Relaxed structures: MgCdCl4

Sheets with different numbers of (100) layers were taken from layered MgCdCl4, stacked as in the bulk. Indices refer to the conventional cell of the ordered crystal (C2/m). On the hexagonal axes of the simpler crystal in which Mg and Cd aren't told apart, (100) is of the type {0001}. Each sheet stands free in vacuum, and its atoms and in-plane lattice relaxed.

A sheet of MgCdCl4 (C2/m), 1 layer, relaxed in PBE+D3(BJ) (GPAW):
6
Lattice="6.4833 0 0 0 3.7164 0 0 0 15.8726" pbc="T T F"
Cl 2.245 0 6.534
Cl 5.305 1.858 6.491
Cd 0 0 7.936
Mg 3.242 1.858 7.936
Cl 4.239 0 9.338
Cl 1.178 1.858 9.381

A sheet of MgCdCl4 (C2/m), 2 layers, relaxed in PBE+D3(BJ) (GPAW):
12
Lattice="6.4862 0 0 0 3.7172 0 0 0 21.7065" pbc="T T F"
Cl 2.243 0 6.505
Cl 5.312 1.859 6.465
Cd 0 0 7.914
Mg 3.244 1.859 7.902
Cl 4.238 0 9.299
Cl 1.183 1.859 9.348
Cl 6.394 0 12.359
Cl 3.339 1.859 12.408
Mg 4.333 0 13.804
Cd 1.09 1.859 13.792
Cl 2.265 0 15.241
Cl 5.334 1.859 15.201
